Relaxed structures: TiFeSi

In TiFeSi, one Ti atom in 9 was replaced by Mg or V. All runs used one cell of 27 atoms, in which the atoms and the lattice relaxed.

V substituting for Ti in TiFeSi (P-62m), 1 in 9, spin-polarized, relaxed in PBEsol:
27
Lattice="3.169 -5.4653 -3.2528 -6.34 0 -3.2547 3.169 5.4653 -3.2528" pbc="T T T"
Fe -1.574 0 -8.109
Ti -1.282 -2.218 -6.514
Si 0.094 0 -6.494
V 2.595 0 -6.495
Ti -1.282 2.218 -6.514
Fe -1.604 0 -4.954
Fe -2.366 -4.068 -4.893
Si -3.171 -1.819 -4.897
Si 3.163 -1.793 -4.898
Si -3.171 1.819 -4.897
Si 3.163 1.793 -4.898
Fe -2.366 4.068 -4.893
Si -0.025 -3.674 -4.846
Fe 0.79 -1.408 -4.828
Fe 0.79 1.408 -4.828
Si -0.025 3.674 -4.846
Ti 1.887 -3.252 -3.259
Si -6.303 0 -3.264
Ti -3.734 0 -3.259
Si -0.059 0 -3.255
Ti 2.554 0 -3.261
Ti 1.887 3.252 -3.259
Ti -1.327 -2.234 -3.241
Ti -1.327 2.234 -3.241
Fe 0.8 -1.395 -1.666
Fe 0.8 1.395 -1.666
Fe -1.608 0 -1.572
